Relaxed structures: Au4Ag3

In Au4Ag3, every Au atom was replaced by Zn, Pd, Pt or Hg. Each began in the structure of Au4Ag3, and the atoms and the lattice relaxed within its symmetry.

Au4Ag3 (I4/mmm), relaxed in r2SCAN:
{"group": "I4/mmm", "cell": {"a": 2.916, "c": 28.669}, "sites": [["Ag", "2a", 0, 0, 0], ["Ag", "4e", 0, 0, 0.2855], ["Au", "4e", 0, 0, 0.1436], ["Au", "4e", 0, 0, 0.4289]]}

Au4Ag3 (I4/mmm), relaxed in HISS:
{"group": "I4/mmm", "cell": {"a": 2.918, "c": 28.915}, "sites": [["Ag", "2a", 0, 0, 0], ["Ag", "4e", 0, 0, 0.2861], ["Au", "4e", 0, 0, 0.1428], ["Au", "4e", 0, 0, 0.4287]]}

Zn4Ag3 (I4/mmm), relaxed in r2SCAN:
{"group": "I4/mmm", "cell": {"a": 2.861, "c": 26.328}, "sites": [["Ag", "2a", 0, 0, 0], ["Ag", "4e", 0, 0, 0.2905], ["Zn", "4e", 0, 0, 0.138], ["Zn", "4e", 0, 0, 0.4278]]}

Zn4Ag3 (I4/mmm), relaxed in PBEsol:
{"group": "I4/mmm", "cell": {"a": 2.848, "c": 25.971}, "sites": [["Ag", "2a", 0, 0, 0], ["Ag", "4e", 0, 0, 0.2902], ["Zn", "4e", 0, 0, 0.1386], ["Zn", "4e", 0, 0, 0.4279]]}

Zn4Ag3 (I4/mmm), relaxed in HSE06:
{"group": "I4/mmm", "cell": {"a": 2.908, "c": 26.469}, "sites": [["Ag", "2a", 0, 0, 0], ["Ag", "4e", 0, 0, 0.2899], ["Zn", "4e", 0, 0, 0.1392], ["Zn", "4e", 0, 0, 0.4281]]}

Zn4Ag3 (I4/mmm), relaxed in HISS:
{"group": "I4/mmm", "cell": {"a": 2.936, "c": 25.685}, "sites": [["Ag", "2a", 0, 0, 0], ["Ag", "4e", 0, 0, 0.2903], ["Zn", "4e", 0, 0, 0.1388], ["Zn", "4e", 0, 0, 0.428]]}

Pd4Ag3 (I4/mmm), relaxed in HSE06:
{"group": "I4/mmm", "cell": {"a": 2.789, "c": 28.789}, "sites": [["Ag", "2a", 0, 0, 0], ["Ag", "4e", 0, 0, 0.288], ["Pd", "4e", 0, 0, 0.1408], ["Pd", "4e", 0, 0, 0.428]]}

Pd4Ag3 (I4/mmm), relaxed in HISS:
{"group": "I4/mmm", "cell": {"a": 2.787, "c": 28.84}, "sites": [["Ag", "2a", 0, 0, 0], ["Ag", "4e", 0, 0, 0.288], ["Pd", "4e", 0, 0, 0.1409], ["Pd", "4e", 0, 0, 0.4281]]}

Pt4Ag3 (I4/mmm), relaxed in r2SCAN:
{"group": "I4/mmm", "cell": {"a": 2.775, "c": 29.099}, "sites": [["Ag", "2a", 0, 0, 0], ["Ag", "4e", 0, 0, 0.2873], ["Pt", "4e", 0, 0, 0.1407], ["Pt", "4e", 0, 0, 0.4276]]}

Pt4Ag3 (I4/mmm), relaxed in HSE06:
{"group": "I4/mmm", "cell": {"a": 2.767, "c": 29.341}, "sites": [["Ag", "2a", 0, 0, 0], ["Ag", "4e", 0, 0, 0.2877], ["Pt", "4e", 0, 0, 0.1406], ["Pt", "4e", 0, 0, 0.4275]]}

Pt4Ag3 (I4/mmm), relaxed in HISS:
{"group": "I4/mmm", "cell": {"a": 2.758, "c": 29.402}, "sites": [["Ag", "2a", 0, 0, 0], ["Ag", "4e", 0, 0, 0.2878], ["Pt", "4e", 0, 0, 0.1406], ["Pt", "4e", 0, 0, 0.4275]]}

Hg4Ag3 (I4/mmm), relaxed in r2SCAN:
{"group": "I4/mmm", "cell": {"a": 3.078, "c": 30.361}, "sites": [["Ag", "2a", 0, 0, 0], ["Ag", "4e", 0, 0, 0.2811], ["Hg", "4e", 0, 0, 0.1499], ["Hg", "4e", 0, 0, 0.4312]]}

Hg4Ag3 (I4/mmm), relaxed in PBEsol:
{"group": "I4/mmm", "cell": {"a": 3.02, "c": 29.808}, "sites": [["Ag", "2a", 0, 0, 0], ["Ag", "4e", 0, 0, 0.2818], ["Hg", "4e", 0, 0, 0.1491], ["Hg", "4e", 0, 0, 0.4308]]}

Hg4Ag3 (I4/mmm), relaxed in HSE06:
{"group": "I4/mmm", "cell": {"a": 3.127, "c": 29.455}, "sites": [["Ag", "2a", 0, 0, 0], ["Ag", "4e", 0, 0, 0.2821], ["Hg", "4e", 0, 0, 0.1485], ["Hg", "4e", 0, 0, 0.4302]]}

Hg4Ag3 (I4/mmm), relaxed in HISS:
{"group": "I4/mmm", "cell": {"a": 3.136, "c": 28.946}, "sites": [["Ag", "2a", 0, 0, 0], ["Ag", "4e", 0, 0, 0.2824], ["Hg", "4e", 0, 0, 0.1484], ["Hg", "4e", 0, 0, 0.43]]}

Pd4Ag3 (I4/mmm), held on the lattice of Au4Ag3, relaxed in r2SCAN:
{"group": "I4/mmm", "cell": {"a": 2.916, "c": 28.67}, "sites": [["Ag", "2a", 0, 0, 0], ["Ag", "4e", 0, 0, 0.2891], ["Pd", "4e", 0, 0, 0.1398], ["Pd", "4e", 0, 0, 0.4278]]}

Pd4Ag3 (I4/mmm), held on the lattice of Au4Ag3, relaxed in PBEsol:
{"group": "I4/mmm", "cell": {"a": 2.87, "c": 28.584}, "sites": [["Ag", "2a", 0, 0, 0], ["Ag", "4e", 0, 0, 0.2886], ["Pd", "4e", 0, 0, 0.1398], ["Pd", "4e", 0, 0, 0.4277]]}

Pd4Ag3 (I4/mmm), held on the lattice of Au4Ag3, relaxed in HSE06:
{"group": "I4/mmm", "cell": {"a": 2.925, "c": 28.808}, "sites": [["Ag", "2a", 0, 0, 0], ["Ag", "4e", 0, 0, 0.2897], ["Pd", "4e", 0, 0, 0.1397], ["Pd", "4e", 0, 0, 0.428]]}

Pd4Ag3 (I4/mmm), held on the lattice of Au4Ag3, relaxed in HISS:
{"group": "I4/mmm", "cell": {"a": 2.918, "c": 28.903}, "sites": [["Ag", "2a", 0, 0, 0], ["Ag", "4e", 0, 0, 0.2896], ["Pd", "4e", 0, 0, 0.1401], ["Pd", "4e", 0, 0, 0.4281]]}
